Relaxed structures: Mg3Zn3SSe5

Biaxial strain was applied to Mg3Zn3SSe5 in the (001) plane. Positive strain is tensile. Indices refer to the conventional cell of the ordered crystal (Cm). The atoms and the rest of the lattice relaxed, so that the only stress is the imposed one.

Mg3Zn3SSe5 (Cm), relaxed in r2SCAN (VASP):
{"group": "Cm", "cell": {"a": 7.034, "b": 12.189, "c": 7.069, "beta": 109.34}, "sites": [["Mg", "2a", 0.3372, 0, 0.014], ["Mg", "4b", 0.3337, 0.333, 0.9989], ["S", "2a", 0.4615, 0, 0.3845], ["Se", "2a", 0.4563, 0.5, 0.8642], ["Se", "4b", 0.4546, 0.1645, 0.8652], ["Se", "4b", 0.4608, 0.3328, 0.3833], ["Zn", "2a", 0.3217, 0.5, 0.4963], ["Zn", "4b", 0.3375, 0.1607, 0.4981]]}

Mg3Zn3SSe5 (Cm), relaxed in LDA (SIESTA):
{"group": "Cm", "cell": {"a": 6.988, "b": 12.111, "c": 7.031, "beta": 109.31}, "sites": [["Mg", "2a", 0.338, 0, 0.0158], ["Mg", "4b", 0.3336, 0.3329, 0.9994], ["S", "2a", 0.4629, 0, 0.3863], ["Se", "2a", 0.4566, 0.5, 0.8634], ["Se", "4b", 0.4536, 0.1643, 0.8637], ["Se", "4b", 0.461, 0.3326, 0.3845], ["Zn", "2a", 0.3215, 0.5, 0.4959], ["Zn", "4b", 0.3373, 0.1597, 0.4967]]}

Mg3Zn3SSe5 (Cm), +0.75% biaxial strain in the (001) plane, relaxed in r2SCAN (VASP):
{"group": "Cm", "cell": {"a": 7.088, "b": 12.282, "c": 7.042, "beta": 109.57}, "sites": [["Mg", "2a", 0.3362, 0, 0.0129], ["Mg", "4b", 0.3329, 0.333, 0.9975], ["S", "2a", 0.4621, 0, 0.3853], ["Se", "2a", 0.4561, 0.5, 0.8654], ["Se", "4b", 0.4547, 0.1645, 0.8668], ["Se", "4b", 0.4615, 0.3328, 0.3841], ["Zn", "2a", 0.3221, 0.5, 0.495], ["Zn", "4b", 0.3377, 0.1606, 0.4974]]}

Mg3Zn3SSe5 (Cm), +0.75% biaxial strain in the (001) plane, relaxed in PBE (VASP):
{"group": "Cm", "cell": {"a": 7.163, "b": 12.412, "c": 7.116, "beta": 109.59}, "sites": [["Mg", "2a", 0.3374, 0, 0.0137], ["Mg", "4b", 0.333, 0.3329, 0.9971], ["S", "2a", 0.462, 0, 0.3851], ["Se", "2a", 0.4572, 0.5, 0.8665], ["Se", "4b", 0.455, 0.1644, 0.8669], ["Se", "4b", 0.4608, 0.3327, 0.3834], ["Zn", "2a", 0.3224, 0.5, 0.496], ["Zn", "4b", 0.3368, 0.1605, 0.497]]}

Mg3Zn3SSe5 (Cm), +0.75% biaxial strain in the (001) plane, relaxed in LDA (SIESTA):
{"group": "Cm", "cell": {"a": 7.041, "b": 12.202, "c": 7.0, "beta": 109.55}, "sites": [["Mg", "2a", 0.3372, 0, 0.014], ["Mg", "4b", 0.3331, 0.3329, 0.9982], ["S", "2a", 0.463, 0, 0.3869], ["Se", "2a", 0.4565, 0.5, 0.8648], ["Se", "4b", 0.4542, 0.1644, 0.8652], ["Se", "4b", 0.4616, 0.3326, 0.3858], ["Zn", "2a", 0.3211, 0.5, 0.4948], ["Zn", "4b", 0.3372, 0.1597, 0.4956]]}

Mg3Zn3SSe5 (Cm), +1.5% biaxial strain in the (001) plane, relaxed in r2SCAN (VASP):
{"group": "Cm", "cell": {"a": 7.14, "b": 12.373, "c": 7.017, "beta": 109.81}, "sites": [["Mg", "2a", 0.3361, 0, 0.0113], ["Mg", "4b", 0.3324, 0.3328, 0.9962], ["S", "2a", 0.4624, 0, 0.3858], ["Se", "2a", 0.4566, 0.5, 0.8673], ["Se", "4b", 0.4552, 0.1645, 0.8677], ["Se", "4b", 0.4616, 0.3328, 0.3849], ["Zn", "2a", 0.3222, 0.5, 0.4955], ["Zn", "4b", 0.3372, 0.1606, 0.4963]]}

Mg3Zn3SSe5 (Cm), +1.5% biaxial strain in the (001) plane, relaxed in PBE (VASP):
{"group": "Cm", "cell": {"a": 7.217, "b": 12.505, "c": 7.09, "beta": 109.81}, "sites": [["Mg", "2a", 0.1631, 0.5, 0.9877], ["Mg", "4b", 0.1674, 0.1671, 0.0041], ["S", "2a", 0.0379, 0.5, 0.6144], ["Se", "2a", 0.0426, 0, 0.1322], ["Se", "4b", 0.039, 0.1673, 0.6157], ["Se", "4b", 0.0444, 0.3355, 0.1318], ["Zn", "2a", 0.1779, 0, 0.5047], ["Zn", "4b", 0.1635, 0.3396, 0.5038]]}

Mg3Zn3SSe5 (Cm), +1.5% biaxial strain in the (001) plane, relaxed in LDA (SIESTA):
{"group": "Cm", "cell": {"a": 7.093, "b": 12.293, "c": 6.969, "beta": 109.8}, "sites": [["Mg", "2a", 0.1634, 0.5, 0.9877], ["Mg", "4b", 0.1672, 0.1672, 0.0031], ["S", "2a", 0.0368, 0.5, 0.6124], ["Se", "2a", 0.0433, 0, 0.1337], ["Se", "4b", 0.0381, 0.1674, 0.613], ["Se", "4b", 0.0451, 0.3356, 0.1334], ["Zn", "2a", 0.1793, 0, 0.5063], ["Zn", "4b", 0.1633, 0.3403, 0.5055]]}

Mg3Zn3SSe5 (Cm), +2.25% biaxial strain in the (001) plane, relaxed in r2SCAN (VASP):
{"group": "Cm", "cell": {"a": 7.193, "b": 12.465, "c": 6.992, "beta": 110.04}, "sites": [["Mg", "2a", 0.3354, 0, 0.0097], ["Mg", "4b", 0.3318, 0.3328, 0.9951], ["S", "2a", 0.4626, 0, 0.3863], ["Se", "2a", 0.4566, 0.5, 0.8687], ["Se", "4b", 0.4555, 0.1646, 0.8689], ["Se", "4b", 0.462, 0.3328, 0.3858], ["Zn", "2a", 0.3222, 0.5, 0.4948], ["Zn", "4b", 0.3372, 0.1606, 0.4954]]}

Mg3Zn3SSe5 (Cm), +2.25% biaxial strain in the (001) plane, relaxed in PBE (VASP):
{"group": "Cm", "cell": {"a": 7.27, "b": 12.597, "c": 7.064, "beta": 110.04}, "sites": [["Mg", "2a", 0.1636, 0.5, 0.9891], ["Mg", "4b", 0.1678, 0.1671, 0.0053], ["S", "2a", 0.0377, 0.5, 0.614], ["Se", "2a", 0.0424, 0, 0.1309], ["Se", "4b", 0.0387, 0.1673, 0.6149], ["Se", "4b", 0.0439, 0.3355, 0.1305], ["Zn", "2a", 0.1781, 0, 0.5054], ["Zn", "4b", 0.1638, 0.3396, 0.5045]]}

Mg3Zn3SSe5 (Cm), +2.25% biaxial strain in the (001) plane, relaxed in LDA (SIESTA):
{"group": "Cm", "cell": {"a": 7.145, "b": 12.384, "c": 6.938, "beta": 110.04}, "sites": [["Mg", "2a", 0.336, 0, 0.0107], ["Mg", "4b", 0.3325, 0.3328, 0.9956], ["S", "2a", 0.4633, 0, 0.3883], ["Se", "2a", 0.457, 0.5, 0.8677], ["Se", "4b", 0.4557, 0.1645, 0.8682], ["Se", "4b", 0.4623, 0.3326, 0.3881], ["Zn", "2a", 0.3201, 0.5, 0.4925], ["Zn", "4b", 0.3363, 0.1597, 0.4935]]}

Mg3Zn3SSe5 (Cm), +2.25% biaxial strain in the (001) plane, other dimensions held, relaxed in r2SCAN (VASP):
{"group": "Cm", "cell": {"a": 7.193, "b": 12.465, "c": 7.088, "beta": 109.74}, "sites": [["Mg", "2a", 0.3362, 0, 0.0115], ["Mg", "4b", 0.3326, 0.3329, 0.9962], ["S", "2a", 0.4622, 0, 0.3857], ["Se", "2a", 0.4565, 0.5, 0.8666], ["Se", "4b", 0.4553, 0.1646, 0.8674], ["Se", "4b", 0.4614, 0.3328, 0.3845], ["Zn", "2a", 0.3226, 0.5, 0.4955], ["Zn", "4b", 0.337, 0.1606, 0.4971]]}

Mg3Zn3SSe5 (Cm), +2.25% biaxial strain in the (001) plane, other dimensions held, relaxed in PBE (VASP):
{"group": "Cm", "cell": {"a": 7.27, "b": 12.597, "c": 7.16, "beta": 109.76}, "sites": [["Mg", "2a", 0.1632, 0.5, 0.988], ["Mg", "4b", 0.1675, 0.1671, 0.004], ["S", "2a", 0.038, 0.5, 0.615], ["Se", "2a", 0.0429, 0, 0.1325], ["Se", "4b", 0.039, 0.1672, 0.6162], ["Se", "4b", 0.0445, 0.3355, 0.1322], ["Zn", "2a", 0.1774, 0, 0.5038], ["Zn", "4b", 0.1632, 0.3396, 0.503]]}

Mg3Zn3SSe5 (Cm), +2.25% biaxial strain in the (001) plane, other dimensions held, relaxed in LDA (SIESTA):
{"group": "Cm", "cell": {"a": 7.145, "b": 12.384, "c": 7.048, "beta": 109.71}, "sites": [["Mg", "2a", 0.3368, 0, 0.0121], ["Mg", "4b", 0.333, 0.3329, 0.9972], ["S", "2a", 0.4629, 0, 0.3871], ["Se", "2a", 0.4565, 0.5, 0.8657], ["Se", "4b", 0.4549, 0.1645, 0.866], ["Se", "4b", 0.4617, 0.3326, 0.3865], ["Zn", "2a", 0.3209, 0.5, 0.4948], ["Zn", "4b", 0.3369, 0.1597, 0.4954]]}
